Computed properties of WReP2 (Pmm2)

This crystal was derived from WMoP2 (Pmm2; itself made from MoP by substitution) by replacing Mo by Re.

Method
The geometry is from PBEsol (VASP, 450 eV cutoff) under symmetry constraints. Values from the machine-learned potential PET-OMat-S follow a separate relaxation.

Computing times, on virtual CPUs of a shared server
Method | k-points | One run
PBEsol (VASP) | 11×11×7 | 61 s on 1 CPU
r2SCAN (VASP) | 11×11×7 | 3.5 min on 1 CPU
PET-OMat-S | n/a | under 1 s on 1 CPU
One run is the wall time to compute the 4-atom cell from scratch, at fixed geometry with those k-points, plus any analysis of its bands, orbitals and charges, which differs between methods.

The density of states is a broadened average over interpolated bands, and can be 20% or more from the value at the Fermi level itself. The formation energy's elemental references include orthorhombic P. The Fermi velocity is from interpolated bands, which at times puts it 10 to 20% too low.

Structure
The crystal is orthorhombic (Pmm2). Its primitive cell in JSON:
{"lattice_angstrom": [[0.0, 3.1241, 0.0], [3.2478, 0.0, 0.0], [0.0, 0.0, -5.5681]], "species": ["P", "P", "Re", "W"], "fractional": [[0.5, 0.5, 0.8337], [0.5, 0.0, 0.334], [0.0, 0.0, 0.0003], [0.0, 0.5, 0.4987]]}

Stability
At 0 K, PET-OMat-S finds no imaginary vibration in a supercell of 16 atoms.

Properties
Property | PBEsol | PET-OMat-S
Formation energy (eV/atom) | −0.323 | −0.284
Volume per atom (Å³) | 14.12 | 14.43
Bulk modulus (GPa) | n/a | 229
Density of states at E_F (states/eV per atom) | 0.43 | n/a
Mean Fermi velocity (10⁵ m/s) | 5.1 | n/a

It has no band gap in PBEsol, and the states at the Fermi level are mainly Re d and W d.